Relaxed structures: In3SbTe6

In In3SbTe6, one Sb atom in 4 was replaced by Sn or Pb. All runs used one cell of 40 atoms, in which the atoms and the lattice relaxed.

In3SbTe6 (P21/m), relaxed in r2SCAN+D3(BJ) (our DFT code):
{"group": "P2_1/m", "cell": {"a": 12.43, "b": 4.24, "c": 13.817, "beta": 116.21}, "sites": [["In", "2e", 0.048, 0.75, 0.3349], ["In", "2e", 0.2979, 0.75, 0.0624], ["In", "2e", 0.3508, 0.25, 0.3111], ["Sb", "2e", 0.2586, 0.75, 0.7578], ["Te", "2e", 0.0598, 0.75, 0.814], ["Te", "2e", 0.1331, 0.25, 0.593], ["Te", "2e", 0.1561, 0.25, 0.1031], ["Te", "2e", 0.2965, 0.75, 0.4353], ["Te", "2e", 0.3661, 0.25, 0.9478], ["Te", "2e", 0.4968, 0.75, 0.2756]]}

In3SbTe6 (P21/m), relaxed in rVV10 (our DFT code):
{"group": "P2_1/m", "cell": {"a": 12.535, "b": 4.341, "c": 13.919, "beta": 116.29}, "sites": [["In", "2e", 0.0373, 0.25, 0.6843], ["In", "2e", 0.2325, 0.75, 0.9349], ["In", "2e", 0.2892, 0.25, 0.3368], ["Sb", "2e", 0.4932, 0.25, 0.7577], ["Te", "2e", 0.0491, 0.25, 0.8967], ["Te", "2e", 0.1404, 0.25, 0.4418], ["Te", "2e", 0.2212, 0.75, 0.7184], ["Te", "2e", 0.2475, 0.75, 0.1856], ["Te", "2e", 0.4197, 0.25, 0.046], ["Te", "2e", 0.4551, 0.75, 0.5913]]}

In3SbTe6 (P21/m), relaxed in BEEF-vdW (VASP):
{"group": "P2_1/m", "cell": {"a": 12.825, "b": 4.323, "c": 14.254, "beta": 115.44}, "sites": [["In", "2e", 0.0447, 0.75, 0.3275], ["In", "2e", 0.3039, 0.75, 0.0657], ["In", "2e", 0.346, 0.25, 0.3078], ["Sb", "2e", 0.2511, 0.75, 0.7604], ["Te", "2e", 0.0584, 0.75, 0.8192], ["Te", "2e", 0.132, 0.25, 0.5983], ["Te", "2e", 0.1603, 0.25, 0.1029], ["Te", "2e", 0.2884, 0.75, 0.4298], ["Te", "2e", 0.3667, 0.25, 0.947], ["Te", "2e", 0.4938, 0.75, 0.2763]]}

In3SbTe6 (P21/m), relaxed in HSE06+D3(BJ) (our DFT code):
{"group": "P2_1/m", "cell": {"a": 12.027, "b": 4.189, "c": 13.322, "beta": 116.69}, "sites": [["In", "2e", 0.041, 0.25, 0.6859], ["In", "2e", 0.2335, 0.75, 0.9425], ["In", "2e", 0.2949, 0.25, 0.3464], ["Sb", "2e", 0.4841, 0.25, 0.7545], ["Te", "2e", 0.0476, 0.25, 0.8991], ["Te", "2e", 0.1363, 0.25, 0.4445], ["Te", "2e", 0.2277, 0.75, 0.7258], ["Te", "2e", 0.2555, 0.75, 0.1927], ["Te", "2e", 0.4225, 0.25, 0.0522], ["Te", "2e", 0.4469, 0.75, 0.5853]]}

In3SbTe6 (P21/m), relaxed in LDA (CP2K):
{"group": "P2_1/m", "cell": {"a": 12.143, "b": 4.22, "c": 13.471, "beta": 116.28}, "sites": [["In", "2e", 0.0394, 0.25, 0.6857], ["In", "2e", 0.2324, 0.75, 0.94], ["In", "2e", 0.292, 0.25, 0.3409], ["Sb", "2e", 0.487, 0.25, 0.7559], ["Te", "2e", 0.0487, 0.25, 0.8986], ["Te", "2e", 0.1366, 0.25, 0.4419], ["Te", "2e", 0.2249, 0.75, 0.7236], ["Te", "2e", 0.2513, 0.75, 0.1886], ["Te", "2e", 0.4216, 0.25, 0.0484], ["Te", "2e", 0.4509, 0.75, 0.587]]}

Sn substituting for Sb in In3SbTe6 (P21/m), 1 in 4, relaxed in r2SCAN+D3(BJ) (our DFT code):
40
Lattice="0 -8.4815 0 12.3548 0 -0.2096 6.1952 4.2408 12.3247" pbc="T T T"
Te 7.469 -5.301 0.346
Te 7.425 -1.06 0.438
In 3.305 -5.301 0.8
In 3.291 -1.06 0.758
Te 1.27 -7.419 1.251
Te 1.27 -3.183 1.251
Te 10.427 -7.433 2.119
Te 10.427 -3.169 2.119
Sb 7.601 -7.434 2.821
Sb 7.601 -3.168 2.821
Te 4.435 -1.06 3.414
Te 4.441 -5.301 3.451
In 2.402 -3.181 3.837
In 2.402 1.061 3.837
In 10.848 -5.301 3.954
In 10.839 -1.06 4.005
Te 8.121 -1.06 4.827
Te 8.172 -5.301 4.869
Te 13.331 -5.301 5.17
Te 13.351 -1.06 5.172
Te 5.215 -3.185 6.968
Te 5.215 1.065 6.968
Te 10.357 -3.157 7.174
Te 10.357 1.036 7.174
In 7.709 -3.211 8.184
In 7.709 1.091 8.184
In 16.155 -5.301 8.3
In 16.154 -1.06 8.291
Te 14.105 -3.181 8.702
Te 14.105 1.061 8.702
Sb 10.929 -1.06 9.158
Sn 11.1 3.181 9.243
Te 8.147 -1.06 9.994
Te 8.192 3.181 9.992
Te 17.287 -1.06 10.878
Te 17.22 3.181 10.926
In 15.258 -3.181 11.34
In 15.258 1.061 11.34
Te 11.05 -3.165 11.763
Te 11.05 1.044 11.763

Sn substituting for Sb in In3SbTe6 (P21/m), 1 in 4, relaxed in rVV10 (our DFT code):
40
Lattice="0 -8.6672 0 12.481 0 -0.2751 6.1949 4.3336 12.4238" pbc="T T T"
Te 7.501 -5.417 0.24
Te 7.466 -1.083 0.358
In 3.315 -5.417 0.826
In 3.313 -1.083 0.799
Te 1.234 -7.583 1.272
Te 1.234 -3.251 1.272
Te 10.504 -7.596 2.089
Te 10.504 -3.238 2.089
Sb 7.598 -7.596 2.834
Sb 7.598 -3.238 2.834
Te 4.492 -5.417 3.528
Te 4.489 -1.083 3.507
In 2.392 -3.253 3.923
In 2.392 1.086 3.923
In 10.926 -5.417 3.955
In 10.916 -1.083 4.012
Te 8.191 -5.417 4.909
Te 8.135 -1.083 4.862
Te 13.443 -5.417 5.239
Te 13.467 -1.083 5.239
Te 5.225 -3.255 6.933
Te 5.225 1.088 6.933
Te 10.449 -3.228 7.156
Te 10.449 1.061 7.156
In 16.287 -5.417 8.25
In 7.751 -3.286 8.22
In 16.291 -1.083 8.244
In 7.751 1.119 8.22
Te 14.178 -3.252 8.658
Te 14.178 1.085 8.658
Sb 11.051 -1.083 9.153
Sn 11.251 3.25 9.249
Te 8.194 -1.083 10.057
Te 8.253 3.25 10.063
Te 17.452 -1.083 10.894
Te 17.397 3.25 10.933
In 15.377 -3.256 11.351
In 15.377 1.09 11.351
Te 11.138 -3.232 11.895
Te 11.138 1.065 11.895

Sn substituting for Sb in In3SbTe6 (P21/m), 1 in 4, relaxed in BEEF-vdW (VASP):
40
Lattice="0 -8.6533 0 12.7093 0 -0.2772 6.314 4.3266 12.8271" pbc="T T T"
Te 7.631 -5.408 0.137
Te 7.606 -1.082 0.325
In 3.433 -5.408 0.968
In 3.454 -1.082 0.959
Te 1.338 -7.575 1.338
Te 1.338 -3.241 1.338
Te 10.739 -7.568 2.042
Te 10.739 -3.248 2.042
Sb 7.88 -7.593 2.78
Sb 7.88 -3.224 2.78
Te 4.499 -5.408 3.705
Te 4.501 -1.082 3.704
In 11.125 -5.408 3.946
In 11.139 -1.082 3.937
In 2.403 -3.249 4.006
In 2.403 1.085 4.006
Te 8.371 -1.082 4.81
Te 8.405 -5.408 4.881
Te 13.605 -5.408 5.278
Te 13.616 -1.082 5.274
Te 5.396 -3.252 7.311
Te 5.396 1.088 7.311
Te 10.555 -3.209 7.537
Te 10.555 1.045 7.537
In 16.613 -5.408 8.581
In 7.884 -3.285 8.648
In 16.625 -1.082 8.58
In 7.884 1.122 8.648
Te 14.51 -3.245 8.909
Te 14.51 1.082 8.909
Sb 11.127 -1.082 9.497
Sn 11.326 3.245 9.643
Te 8.342 -1.082 10.479
Te 8.391 3.245 10.495
Te 17.711 -1.082 11.238
Te 17.623 3.245 11.283
In 15.612 -3.243 11.632
In 15.612 1.079 11.632
Te 11.346 -3.229 12.437
Te 11.346 1.066 12.437

Sn substituting for Sb in In3SbTe6 (P21/m), 1 in 4, relaxed in HSE06+D3(BJ) (our DFT code):
40
Lattice="0 -8.3701 0 12.006 0 -0.2333 5.9878 4.1851 11.8036" pbc="T T T"
Te 7.227 -5.231 0.392
Te 7.178 -1.046 0.398
In 3.097 -1.046 0.626
In 3.18 -5.231 0.674
Te 1.161 -7.293 1.157
Te 1.161 -3.17 1.157
Te 10.066 -7.387 2.12
Te 10.066 -3.076 2.12
Sb 7.246 -7.323 2.742
Sb 7.246 -3.14 2.742
Te 4.349 -1.046 3.196
Te 4.382 -5.231 3.252
In 2.356 -3.144 3.694
In 2.356 1.051 3.694
In 10.534 -5.231 3.856
In 10.466 -1.046 4.101
Te 7.717 -1.046 4.729
Te 7.864 -5.231 4.753
Te 13.021 -5.231 5.029
Te 13.073 -1.046 5.026
Te 4.956 -3.148 6.553
Te 4.956 1.056 6.553
Te 10.144 -3.119 6.742
Te 10.144 1.026 6.742
In 7.48 -3.156 7.662
In 7.48 1.063 7.662
In 15.651 -5.231 7.905
In 15.64 -1.046 7.873
Te 13.627 -3.137 8.358
Te 13.627 1.045 8.358
Sb 10.748 -1.046 8.711
Sn 10.894 3.139 8.81
Te 7.961 3.139 9.447
Te 7.964 -1.046 9.468
Te 16.847 -1.046 10.407
Te 16.787 3.139 10.475
In 14.863 -3.12 10.926
In 14.863 1.027 10.926
Te 10.748 -3.161 11.186
Te 10.748 1.068 11.186

Sn substituting for Sb in In3SbTe6 (P21/m), 1 in 4, relaxed in LDA (CP2K):
40
Lattice="0 -8.4336 0 12.1009 0 -0.2605 6.0114 4.2168 11.9844" pbc="T T T"
Te 7.27 -5.271 0.31
Te 7.232 -1.054 0.38
In 3.193 -5.271 0.715
In 3.161 -1.054 0.67
Te 1.187 -7.373 1.189
Te 1.187 -3.169 1.189
Te 10.171 -7.411 2.076
Te 10.171 -3.131 2.076
Sb 7.318 -7.383 2.766
Sb 7.318 -3.159 2.766
Te 4.384 -5.271 3.325
Te 4.374 -1.054 3.278
In 2.352 -3.164 3.756
In 2.352 1.055 3.756
In 10.601 -5.271 3.867
In 10.569 -1.054 3.991
Te 7.935 -5.271 4.8
Te 7.848 -1.054 4.769
Te 13.099 -5.271 5.054
Te 13.133 -1.054 5.059
Te 5.003 -3.166 6.687
Te 5.003 1.058 6.687
Te 10.176 -3.152 6.865
Te 10.176 1.044 6.865
In 7.523 -3.184 7.846
In 7.523 1.076 7.846
In 15.767 -5.271 7.989
In 15.759 -1.054 7.98
Te 13.726 -3.165 8.437
Te 13.726 1.056 8.437
Sb 10.773 -1.054 8.865
Sn 10.923 3.163 8.902
Te 8.013 3.163 9.644
Te 7.952 -1.054 9.658
Te 16.927 -1.054 10.55
Te 16.896 3.163 10.578
In 14.944 -3.172 11.036
In 14.944 1.064 11.036
Te 10.818 -3.148 11.391
Te 10.818 1.04 11.391

Pb substituting for Sb in In3SbTe6 (P21/m), 1 in 4, relaxed in r2SCAN+D3(BJ) (our DFT code):
40
Lattice="0 -8.4893 0 12.3808 0 -0.2193 6.1992 4.2446 12.3503" pbc="T T T"
Te 7.476 -5.306 0.267
Te 7.435 -1.061 0.393
In 3.286 -5.306 0.832
In 3.312 -1.061 0.82
Te 1.259 -7.432 1.265
Te 1.259 -3.179 1.265
Te 10.429 -7.443 2.099
Te 10.429 -3.168 2.099
Sb 7.597 -7.441 2.785
Sb 7.597 -3.17 2.785
Te 4.41 -5.306 3.492
Te 4.408 -1.061 3.492
In 10.841 -5.306 3.926
In 2.37 -3.186 3.861
In 2.37 1.064 3.861
In 10.82 -1.061 4
Te 8.162 -5.306 4.839
Te 8.089 -1.061 4.779
Te 13.31 -5.306 5.17
Te 13.33 -1.061 5.169
Te 5.253 -3.191 6.991
Te 5.253 1.069 6.991
Te 10.349 -3.135 7.14
Te 10.349 1.013 7.14
In 7.734 -3.231 8.236
In 7.734 1.109 8.236
In 16.215 -5.306 8.309
In 16.237 -1.061 8.294
Te 14.164 -3.184 8.688
Te 14.164 1.061 8.688
Sb 10.946 -1.061 9.082
Pb 11.262 3.183 9.268
Te 8.189 -1.061 10.02
Te 8.23 3.183 10.038
Te 17.34 -1.061 10.888
Te 17.255 3.183 10.944
In 15.3 -3.181 11.34
In 15.3 1.059 11.34
Te 11.069 -3.168 11.894
Te 11.069 1.046 11.894

Pb substituting for Sb in In3SbTe6 (P21/m), 1 in 4, relaxed in rVV10 (our DFT code):
40
Lattice="0 -8.6739 0 12.5017 0 -0.2732 6.2076 4.3369 12.4429" pbc="T T T"
Te 7.504 -5.421 0.197
Te 7.473 -1.084 0.332
In 3.3 -5.421 0.847
In 3.328 -1.084 0.844
Te 1.228 -7.594 1.284
Te 1.228 -3.248 1.284
Te 10.509 -7.605 2.084
Te 10.509 -3.237 2.084
Sb 7.599 -7.602 2.817
Sb 7.599 -3.24 2.817
Te 4.473 -5.421 3.557
Te 4.472 -1.084 3.563
In 10.925 -5.421 3.943
In 2.372 -3.257 3.942
In 2.372 1.089 3.942
In 10.905 -1.084 4.02
Te 8.116 -1.084 4.837
Te 8.186 -5.421 4.894
Te 13.431 -5.421 5.248
Te 13.456 -1.084 5.246
Te 5.264 -3.262 6.95
Te 5.264 1.093 6.95
Te 10.446 -3.213 7.13
Te 10.446 1.044 7.13
In 16.339 -5.421 8.266
In 7.778 -3.303 8.261
In 16.375 -1.084 8.254
In 7.778 1.134 8.261
Te 14.232 -3.252 8.652
Te 14.232 1.083 8.652
Sb 11.071 -1.084 9.094
Pb 11.395 3.253 9.282
Te 8.235 -1.084 10.075
Te 8.277 3.253 10.106
Te 17.502 -1.084 10.912
Te 17.426 3.253 10.957
In 15.412 -3.254 11.358
In 15.412 1.085 11.358
Te 11.157 -3.236 11.98
Te 11.157 1.068 11.98

Pb substituting for Sb in In3SbTe6 (P21/m), 1 in 4, relaxed in BEEF-vdW (VASP):
40
Lattice="0 -8.6609 0 12.7223 0 -0.2523 6.3463 4.3304 12.8565" pbc="T T T"
Te 7.634 -5.413 0.135
Te 7.609 -1.083 0.315
In 3.42 -5.413 0.985
In 3.471 -1.083 1.018
Te 1.336 -7.59 1.35
Te 1.336 -3.237 1.35
Te 10.737 -7.58 2.066
Te 10.737 -3.246 2.066
Sb 7.873 -7.597 2.787
Sb 7.873 -3.229 2.787
Te 4.476 -5.413 3.733
Te 4.477 -1.083 3.775
In 11.117 -5.413 3.96
In 2.379 -3.254 4.027
In 11.118 -1.083 3.975
In 2.379 1.089 4.027
Te 8.342 -1.083 4.816
Te 8.387 -5.413 4.883
Te 13.585 -5.413 5.312
Te 13.593 -1.083 5.308
Te 5.446 -3.258 7.341
Te 5.446 1.093 7.341
Te 10.573 -3.206 7.5
Te 10.573 1.041 7.5
In 16.673 -5.413 8.634
In 16.708 -1.083 8.625
In 7.933 -3.305 8.686
In 7.933 1.14 8.686
Te 14.568 -3.25 8.946
Te 14.568 1.085 8.946
Sb 11.171 -1.083 9.408
Pb 11.486 3.248 9.704
Te 8.415 -1.083 10.487
Te 8.431 3.248 10.54
Te 17.773 -1.083 11.288
Te 17.669 3.248 11.34
In 15.664 -3.241 11.677
In 15.664 1.075 11.677
Te 11.397 -3.243 12.539
Te 11.397 1.077 12.539

Pb substituting for Sb in In3SbTe6 (P21/m), 1 in 4, relaxed in HSE06+D3(BJ) (our DFT code):
40
Lattice="0 -8.3811 0 12.0423 0 -0.2368 6.0029 4.1905 11.8164" pbc="T T T"
Te 7.251 -5.238 0.335
Te 7.195 -1.048 0.375
In 3.167 -5.238 0.7
In 3.105 -1.048 0.657
Te 1.15 -7.305 1.166
Te 1.15 -3.171 1.166
Te 10.082 -7.408 2.113
Te 10.082 -3.068 2.113
Sb 7.257 -7.334 2.718
Sb 7.257 -3.142 2.718
Te 4.337 -1.048 3.236
Te 4.367 -5.238 3.282
In 2.339 -3.149 3.705
In 2.339 1.053 3.705
In 10.55 -5.238 3.822
In 10.462 -1.048 4.128
Te 7.882 -5.238 4.734
Te 7.695 -1.048 4.69
Te 13.022 -5.238 5.026
Te 13.088 -1.048 5.02
Te 4.998 -3.157 6.56
Te 4.998 1.061 6.56
Te 10.145 -3.089 6.712
Te 10.145 0.994 6.712
In 7.507 -3.17 7.699
In 7.507 1.075 7.699
In 15.723 -5.238 7.912
In 15.751 -1.048 7.872
Te 13.71 -3.128 8.341
Te 13.71 1.033 8.341
Sb 10.772 -1.048 8.675
Pb 11.046 3.143 8.815
Te 8.002 -1.048 9.489
Te 7.992 3.143 9.472
Te 16.919 -1.048 10.415
Te 16.831 3.143 10.495
In 14.917 -3.119 10.927
In 14.917 1.024 10.927
Te 10.767 -3.16 11.279
Te 10.767 1.064 11.279

Pb substituting for Sb in In3SbTe6 (P21/m), 1 in 4, relaxed in LDA (CP2K):
40
Lattice="0 -8.4377 0 12.1227 0 -0.2583 6.0249 4.2188 12.0006" pbc="T T T"
Te 7.28 -5.274 0.271
Te 7.24 -1.055 0.365
In 3.182 -5.274 0.736
In 3.177 -1.055 0.701
Te 1.184 -7.382 1.199
Te 1.184 -3.165 1.199
Te 10.182 -7.42 2.072
Te 10.182 -3.127 2.072
Sb 7.325 -7.387 2.752
Sb 7.325 -3.16 2.752
Te 4.372 -5.274 3.349
Te 4.366 -1.055 3.317
In 2.338 -3.167 3.77
In 2.338 1.057 3.77
In 10.608 -5.274 3.852
In 10.566 -1.055 4.005
Te 7.833 -1.055 4.745
Te 7.943 -5.274 4.79
Te 13.094 -5.274 5.063
Te 13.135 -1.055 5.064
Te 5.039 -3.169 6.699
Te 5.039 1.06 6.699
Te 10.173 -3.128 6.847
Te 10.173 1.019 6.847
In 7.545 -3.195 7.885
In 7.545 1.086 7.885
In 15.818 -5.274 8.002
In 15.834 -1.055 7.993
Te 13.782 -3.159 8.432
Te 13.782 1.05 8.432
Sb 10.788 -1.055 8.844
Pb 11.029 3.164 8.904
Te 7.978 -1.055 9.683
Te 8.042 3.164 9.678
Te 16.972 -1.055 10.571
Te 16.93 3.164 10.597
In 14.979 -3.175 11.043
In 14.979 1.065 11.043
Te 10.835 -3.141 11.46
Te 10.835 1.032 11.46
